BaPd2GeAs (I4/mmm)

The starting structure is a calculated one, made by putting other elements into a structure from the Materials Project or the Crystallography Open Database and relaxing it with the learned potential PET-OMat.

Structure relaxed by r2SCAN in our DFT code. Relaxed separately: PBEsol (our DFT code) and the machine-learned potential PET-OMAD-S.

Computing times, on virtual CPUs of a shared Intel Xeon server
Method | k-points | One run
r2SCAN (our DFT code) | 7×7×7 | 2.4 min on 1 CPU
r2SCAN (VASP) | 7×7×7 | not given
PBEsol (our DFT code) | 7×7×7 | 98 s on 1 CPU
v2-sregTM (VASP) | 7×7×7 | not given
r2SCAN+rVV10 (our DFT code) | 7×7×7 | 98 s on 1 CPU
HSE06 (our DFT code) | 7×7×7 | 72 s on 12 CPUs
PET-OMAD-S | n/a | under 1 s on 1 CPU
One run is the wall time to compute the 10-atom cell from scratch, at fixed geometry with those k-points, plus any analysis of its bands, orbitals and charges, which differs between methods.

The density of states is a broadened average over interpolated bands, and can be 20% or more from the value at the Fermi level itself.

Property | r2SCAN | PBEsol | PET-OMAD-S
Formation energy (eV/atom) | −0.792 | −0.772 | −0.748
Volume per atom (Å³) | 21.07 | 20.33 | 20.37
Bulk modulus (GPa) | n/a | 92 | 88
Density of states at E_F (states/eV per atom) | 0.35 | 0.40 | n/a
Shear modulus (GPa) | n/a | 38 | 35
Debye temperature from elasticity (K) | n/a | 264 | 253
Highest phonon at Γ (cm⁻¹) | n/a | 205 | 209

It has no band gap in r2SCAN. It has none in HSE06 either. With 9×9×9 k-points in place of 7×7×7, r2SCAN gives a density of states at E_F of 0.41 states/eV per atom.

At 0 K, PBEsol finds no imaginary vibration at the zone centre.

The crystal is tetragonal (I4/mmm). Its primitive cell in POSCAR format:
BaPd2GeAs
1.0
0 -4.4484 0
-4.4484 0 0
-2.2242 -2.2242 -10.6471
Ge As Pd Ba
2 2 4 2
Direct
0.75 0.25 0.5
0.25 0.75 0.5
0.4341 0.4341 0.1319
0.5659 0.5659 0.8681
0.5 0 0
0 0.5 0
0.3085 0.3085 0.3831
0.6915 0.6915 0.6169
0.1219 0.1219 0.7562
0.8781 0.8781 0.2438